Relaxed structures: HfNb2N

Films of HfNb2N were cut with (100) or (101) faces. Each has the bulk's composition, and bare surfaces. Indices refer to the conventional cell of the ordered crystal (P4/nmm). The in-plane lattice was held at the bulk's, and all atoms relaxed.

The (101) surface of HfNb2N (P4/nmm), 9.3 Å film, relaxed in r2SCAN:
24
Lattice="11.7117 0 0 0 3.2764 0 0 0 21.4089" pbc="T T F"
Nb 4.327 0 6.662
Hf 9.816 1.638 6.692
Nb 7.34 0 7.319
N 0.099 1.638 7.313
Nb 2.149 1.638 7.497
N 9.413 0 8.109
Nb 5.328 1.638 8.502
Hf 11.52 0 8.77
Nb 3.196 0 9.589
Hf 8.774 1.638 9.59
N 10.907 1.638 10.255
Nb 6.305 0 10.504
Nb 1.33 1.638 10.905
N 8.44 0 11.154
Hf 10.572 0 11.818
Nb 4.439 1.638 11.82
Hf 7.827 1.638 12.639
Nb 2.307 0 12.907
N 9.933 1.638 13.3
Nb 5.486 0 13.912
N 7.536 0 14.096
Nb 0.295 1.638 14.09
Hf 9.531 0 14.717
Nb 3.308 1.638 14.747

The (101) surface of HfNb2N (P4/nmm), 9.3 Å film, relaxed in PBEsol:
24
Lattice="11.6655 0 0 0 3.2444 0 0 0 21.4089" pbc="T T F"
Nb 4.305 0 6.722
Hf 9.771 1.622 6.704
N 0.102 1.622 7.306
Nb 7.302 0 7.373
Nb 2.133 1.622 7.559
N 9.346 0 8.102
Nb 5.302 1.622 8.541
Hf 11.443 0 8.752
Nb 3.198 0 9.612
Hf 8.779 1.622 9.597
N 10.884 1.622 10.256
Nb 6.305 0 10.522
Nb 1.3 1.622 10.887
N 8.386 0 11.153
Hf 10.492 0 11.812
Nb 4.407 1.622 11.797
Hf 7.827 1.622 12.657
Nb 2.303 0 12.868
N 9.924 1.622 13.307
Nb 5.472 0 13.85
Nb 0.303 1.622 14.036
N 7.503 0 14.103
Hf 9.5 0 14.704
Nb 3.3 1.622 14.687
